ZnCdBi4Se8 (C2)

This crystal was modelled from CdIn2Se4 (I-4) by rearranging the Cd and In atoms into a pattern of space group Aem2, then replacing 50% of the Cd by Zn in an ordered pattern, then replacing In by Bi.

How was it computed?
The geometry is from PBEsol (VASP, 450 eV cutoff) under symmetry constraints. Single-point runs followed with the hybrid HSE06@PBE (GPAW).

Computing times, on virtual CPUs of a shared server
Method | k-points | One run
PBEsol (VASP) | 4×4×3 | not given
HSE06@PBE (GPAW) | 2×2×2 | 2.9 min on 4 CPUs
One run is the wall time to compute the 14-atom cell from scratch, at fixed geometry with those k-points, plus any analysis of its bands, orbitals and charges, which differs between methods.

The cell's proportions changed by 73% as it relaxed. A machine-learned potential finds that this structure, once disturbed, distorts and gains at least 67 meV per atom. The HSE06@PBE k-mesh misses a band edge, which was reached by a step of 0.18 eV along the PBEsol bands. Spin-orbit coupling is left out of the properties listed below, though the crystal holds Bi. In PBEsol, the valence edge lies off the points of symmetry and was only roughly located, which at times puts the hole mass 10% or more off.

Where are the atoms?
The crystal is monoclinic (C2). Its primitive cell in extended XYZ format, in Å:
14
Lattice="-3.5676 2.0627 -6.831 3.5676 -2.0627 -6.831 -6.8703 -3.9991 0" pbc="T T T"
Se -1.305 -3.396 -4.802
Se -2.141 0.682 -5.484
Se -5.386 -2.305 -8.265
Se -1.449 -0.728 -2.03
Se -5.372 -3.3 -2.03
Se -1.436 -1.722 -8.265
Se -4.68 -4.709 -5.484
Se -5.517 -0.632 -4.802
Zn 0.025 -0.014 -0.174
Bi -3.411 -2.014 -6.111
Bi -3.411 -2.014 -0.443
Bi -4.046 -4.01 -10.185
Bi -2.775 -0.018 -10.185
Cd 0.025 -0.014 -6.881

What does the calculation predict?
Property | PBEsol | HSE06@PBE
Band gap (eV) | 0.34 | 0.77
Formation energy (eV/atom) | −0.285 | n/a
Volume per atom (Å³) | 27.75 | n/a
Harmonic-mean hole mass (m_e) | 0.41 | n/a

In PBEsol the gap is nearly direct; the valence edge is mainly Se p; the conduction edge is mainly Bi p and Se p.

What is known of its stability?
At 0 K, the machine-learned potential PET-MAD-S 1.6 finds it unstable, with imaginary vibration at the zone centre (down to 47i cm⁻¹).